Relaxed structures: Ni3Zn2Ga

Films of Ni3Zn2Ga with (110) faces were cut to different thicknesses. Each has the bulk's composition, and bare surfaces. The in-plane lattice was held at the bulk's, and all atoms relaxed.

The (110) surface of Ni3Zn2Ga (P4/mmm), 3.9 Å film, relaxed in PBE (VASP):
12
Lattice="9.4553 0 0 0 3.9395 0 0 0 14.9697" pbc="T T F"
Ga 4.728 0 6.149
Zn 1.678 0 6.416
Zn 7.778 0 6.416
Ni 3.371 1.97 6.665
Ni 6.085 1.97 6.665
Ni 0 1.97 6.772
Ni 0 0 8.197
Ni 3.371 0 8.305
Ni 6.085 0 8.305
Zn 1.678 1.97 8.554
Zn 7.778 1.97 8.554
Ga 4.728 1.97 8.821

The (110) surface of Ni3Zn2Ga (P4/mmm), 5.9 Å film, relaxed in PBE (VASP):
18
Lattice="9.4553 0 0 0 3.9395 0 0 0 16.9393" pbc="T T F"
Ga 4.728 0 6.196
Zn 1.6 0 6.481
Zn 7.856 0 6.481
Ni 3.303 1.97 6.572
Ni 6.152 1.97 6.572
Ni 0 1.97 6.729
Ni 0 0 8.47
Ni 3.279 0 8.47
Ni 6.176 0 8.47
Zn 1.684 1.97 8.47
Ga 4.728 1.97 8.47
Zn 7.771 1.97 8.47
Ni 0 1.97 10.21
Ni 3.303 1.97 10.367
Ni 6.152 1.97 10.367
Zn 1.6 0 10.458
Zn 7.856 0 10.458
Ga 4.728 0 10.743

The (110) surface of Ni3Zn2Ga (P4/mmm), 7.9 Å film, relaxed in PBE (VASP):
24
Lattice="9.4553 0 0 0 3.9395 0 0 0 18.909" pbc="T T F"
Ga 4.728 0 6.175
Zn 1.602 0 6.476
Zn 7.853 0 6.476
Ni 3.31 1.97 6.58
Ni 6.145 1.97 6.58
Ni 0 1.97 6.682
Ni 0 0 8.484
Ni 3.235 0 8.457
Ni 6.22 0 8.457
Zn 1.627 1.97 8.487
Ga 4.728 1.97 8.48
Zn 7.828 1.97 8.487
Zn 1.627 0 10.422
Ga 4.728 0 10.429
Zn 7.828 0 10.422
Ni 0 1.97 10.425
Ni 3.235 1.97 10.452
Ni 6.22 1.97 10.452
Ni 0 0 12.227
Ni 3.31 0 12.329
Ni 6.145 0 12.329
Zn 1.602 1.97 12.433
Zn 7.853 1.97 12.433
Ga 4.728 1.97 12.734
